Crystal record: BaMg7O8 (P-6m2)

This crystal was modelled from BaO (P63/mmc) by replacing 87.5% of the Ba by Mg in an ordered pattern.

Method
We optimised the atoms and lattice with plane-wave r2SCAN in VASP, keeping the symmetry. We then ran the hybrid HSE06 (Quantum ESPRESSO) on the result. For comparison we relaxed it with PBEsol (VASP).

Computing times, on virtual CPUs of a shared Intel Xeon server
Method | k-points | One run
r2SCAN (VASP) | 4×4×4 | not given
PBEsol (VASP) | 4×4×4 | not given
HSE06 (Quantum ESPRESSO) | 2×2×2 | 3.7 min on 16 CPUs
B1WC (VASP) | 3×3×3 | not given
One run is the wall time to compute the 16-atom cell from scratch, at fixed geometry with those k-points, plus any analysis of its bands, orbitals and charges, which differs between methods. Semilocal runs correct the energies, forces and stresses of B1WC (VASP) for a coarse k-mesh, and a single run's time leaves them out.

A machine-learned potential finds that this structure, once disturbed, distorts and gains at least 211 meV per atom. The HSE06 k-mesh misses a band edge, which was reached by a step of 0.10 eV along the r2SCAN bands.

Structure
data_BaMg7O8
_symmetry_space_group_name_H-M 'P-6m2'
_symmetry_Int_Tables_number 187
_cell_length_a 6.155
_cell_length_b 6.155
_cell_length_c 5.409
_cell_angle_alpha 90
_cell_angle_beta 90
_cell_angle_gamma 120
loop_
_atom_site_label
_atom_site_fract_x
_atom_site_fract_y
_atom_site_fract_z
O1 0 0 0.2491
O2 0.0314 0.5157 0.2649
Mg1 0.3202 0.1601 0.5
Mg2 0.3333 0.6667 0.5
Mg3 0.1733 0.3466 0
Ba1 0.6667 0.3333 0

Properties
Method | Band gap (eV) | Formation energy (eV/atom) | Volume per atom (Å³) | Harmonic-mean electron mass (m_e)
r2SCAN | 2.42 | −2.509 | 11.09 | 0.311
HSE06 | 3.22 | n/a | n/a | n/a
PBEsol | 1.62 | −2.366 | 11.11 | 0.277

In r2SCAN the gap is indirect; the valence edge is mainly O p; the conduction edge is mainly Mg s and O s.

Stability
At 0 K, PBEsol finds it unstable, with imaginary vibration at the zone centre (down to 190i cm⁻¹).